Orthorhombic Hf2TaWC4 from first principles

Hf2TaWC4 was derived from Hf2TaNbC4 (Cmmm; itself made from NbC by substitution) by replacing Nb by W.

How was it computed?
Structure relaxed by r2SCAN in our DFT code. Relaxed separately: PBEsol (our DFT code) and the machine-learned potential PET-OMat-S.

Computing times, on virtual CPUs of a shared AMD EPYC server
Method | k-points | One run
r2SCAN (our DFT code) | 7×7×12 | 68 s on 1 CPU
r2SCAN (VASP) | 7×7×12 | not given
PBEsol (our DFT code) | 7×7×12 | 47 s on 1 CPU
v2-sregTM (VASP) | 7×7×12 | not given
TPSS (VASP) | 7×7×12 | not given
HSE06 (our DFT code) | 6×6×10 | 58 s on 4 CPUs
HSE12s+SOC (our DFT code) | 6×6×10 | 3.2 min on 16 CPUs
PET-OMat-S | n/a | under 1 s on 1 CPU
One run is the wall time to compute the 8-atom cell from scratch, at fixed geometry with those k-points, plus any analysis of its bands, orbitals and charges, which differs between methods.

The formation energy's elemental references include diamond-cubic C. The density of states is a broadened average over interpolated bands, and can be 20% or more from the value at the Fermi level itself.

Where are the atoms?
The crystal is orthorhombic, Cmmm (No. 65), with a = 6.383 Å, b = 8.991 Å, c = 3.198 Å. Its sites are C 4i (0, 0.250, 0), 4h (0.252, 0, 1/2); W 2b (0, 1/2, 0); Hf 4f (1/4, 1/4, 1/2); Ta 2a (0, 0, 0).

What does the calculation predict?
Formation energy (eV/atom): r2SCAN gives −0.720, PBEsol gives −0.656, PET-OMat-S gives −0.630
Volume per atom (Å³): r2SCAN gives 11.47, PBEsol gives 11.27, PET-OMat-S gives 11.57
Bulk modulus (GPa): PBEsol gives 307, PET-OMat-S gives 281
Density of states at E_F (states/eV per atom): r2SCAN gives 0.29, PBEsol gives 0.30
Shear modulus (GPa): PBEsol gives 217, PET-OMat-S gives 191
Debye temperature from elasticity (K): PBEsol gives 575, PET-OMat-S gives 542

It has no band gap in r2SCAN, and the states at the Fermi level are mainly W d, C p and Hf d. It has none in HSE06 or HSE12s+SOC either.

What is known of its stability?
At 0 K, PBEsol finds an imaginary vibration in a supercell of 128 atoms, which may only come from too few k-points.